Relaxed structures: ZrO2

Films of ZrO2 with (001) faces were cut to different thicknesses. Each has the bulk's composition, and bare surfaces. The in-plane lattice was held at the bulk's, and all atoms relaxed.

ZrO2 (I41/amd), relaxed in PBE (GPAW):
{"group": "I4_1/amd", "origin": 2, "cell": {"a": 4.021, "c": 10.724}, "sites": [["O", "8e", 0, 0.25, 0.0763], ["Zr", "4a", 0, 0.25, 0.875]]}

The (001) surface of ZrO2 (I41/amd), 8.1 Å film, relaxed in PBE (GPAW):
9
Lattice="4.0213 0 0 0 4.0213 0 0 0 19.4382" pbc="T T F"
O 0 0 6.534
Zr 0 2.011 7.086
O 2.011 2.011 7.586
O 0 2.011 9.18
Zr 2.011 2.011 9.719
O 2.011 0 10.258
O 2.011 2.011 11.852
Zr 2.011 0 12.352
O 0 0 12.904

The (001) surface of ZrO2 (I41/amd), 10.8 Å film, relaxed in PBE (GPAW):
12
Lattice="4.0213 0 0 0 4.0213 0 0 0 22.1308" pbc="T T F"
O 0 0 6.537
Zr 0 2.011 7.091
O 2.011 2.011 7.59
O 0 2.011 9.185
Zr 2.011 2.011 9.717
O 2.011 0 10.249
O 2.011 2.011 11.881
Zr 2.011 0 12.414
O 0 0 12.945
O 2.011 0 14.541
Zr 0 0 15.04
O 0 2.011 15.594

The (001) surface of ZrO2 (I41/amd), 13.5 Å film, relaxed in PBE (GPAW):
15
Lattice="4.0213 0 0 0 4.0213 0 0 0 24.8234" pbc="T T F"
O 0 0 6.544
Zr 0 2.011 7.097
O 2.011 2.011 7.596
O 0 2.011 9.191
Zr 2.011 2.011 9.723
O 2.011 0 10.254
O 2.011 2.011 11.889
Zr 2.011 0 12.412
O 0 0 12.934
O 2.011 0 14.57
Zr 0 0 15.101
O 0 2.011 15.632
O 0 0 17.227
Zr 0 2.011 17.726
O 2.011 2.011 18.279

The (001) surface of ZrO2 (I41/amd), 16.2 Å film, relaxed in PBE (GPAW):
18
Lattice="4.0213 0 0 0 4.0213 0 0 0 27.516" pbc="T T F"
O 0 0 6.547
Zr 0 2.011 7.101
O 2.011 2.011 7.6
O 0 2.011 9.195
Zr 2.011 2.011 9.727
O 2.011 0 10.259
O 2.011 2.011 11.893
Zr 2.011 0 12.417
O 0 0 12.939
O 2.011 0 14.577
Zr 0 0 15.099
O 0 2.011 15.623
O 0 0 17.257
Zr 0 2.011 17.789
O 2.011 2.011 18.321
O 0 2.011 19.916
Zr 2.011 2.011 20.415
O 2.011 0 20.969
